Computed properties of CsKSeS (P3m1)

The starting structure is a calculated one from the Alexandria database (agm005216558).

We optimised the atoms and lattice with plane-wave HSE06 in VASP, keeping the symmetry. We then ran HLE17 (VASP) on the result. For comparison we relaxed it with r2SCAN (VASP) and the machine-learned potential MACE-MPA-0.

Computing times, on virtual CPUs of a shared Intel Xeon server
Method | k-points | One run
HSE06 (VASP) | 5×5×4 | 9.9 min on 2 CPUs
r2SCAN (VASP) | 7×7×5 | 1.7 min on 1 CPU
HLE17 (VASP) | 7×7×5 | 5.1 min on 1 CPU
PBE0 (VASP) | 4×4×3 | 2.6 min on 1 CPU
MACE-MPA-0 | n/a | under 1 s on 1 CPU
One run is the wall time to compute the 4-atom cell from scratch, at fixed geometry with those k-points, plus any analysis of its bands, orbitals and charges, which differs between methods. Semilocal runs correct the energies, forces and stresses of HSE06 (VASP) for a coarse k-mesh, and a single run's time leaves them out.

The formation energy's elemental references include the S8 molecule. HLE17 is the meta-GGA TPSS with its exchange raised by a quarter and its correlation halved, for band gaps.

The crystal is trigonal, P3m1 (No. 156), with a = 5.285 Å, c = 6.389 Å. Its sites are S 1a (0, 0, 0.311); K 1c (2/3, 1/3, 0.477); Se 1a (0, 0, 0.665); Cs 1b (1/3, 2/3, 0.999). Cs has 3 S at 3.64 and 3 Se at 3.72 Å; K has 3 S at 3.23 and 3 Se at 3.28 Å.

Property | Method and value
Band gap (eV) | HSE06 gives 2.19, r2SCAN gives 1.46, HLE17 gives 1.95
Formation energy (eV/atom) | HSE06 gives −1.030, r2SCAN gives −1.118, MACE-MPA-0 gives −0.937
Volume per atom (Å³) | HSE06 gives 38.63, r2SCAN gives 38.18, MACE-MPA-0 gives 39.03
Bulk modulus (GPa) | MACE-MPA-0 gives 14
Harmonic-mean electron mass (m_e) | r2SCAN gives 0.447, HLE17 gives 0.586
Shear modulus (GPa) | MACE-MPA-0 gives 8
Debye temperature from elasticity (K) | MACE-MPA-0 gives 157

In HSE06 the gap is indirect; the valence edge is mainly Se p and S p. PBE0 typically makes a semiconductor's gap 0.5 eV too wide. The hybrid PBE0 in the program VASP disagrees on the band gap, giving 2.89 eV.

At 0 K, PBEsol in the program Quantum ESPRESSO finds no imaginary vibration at the zone centre.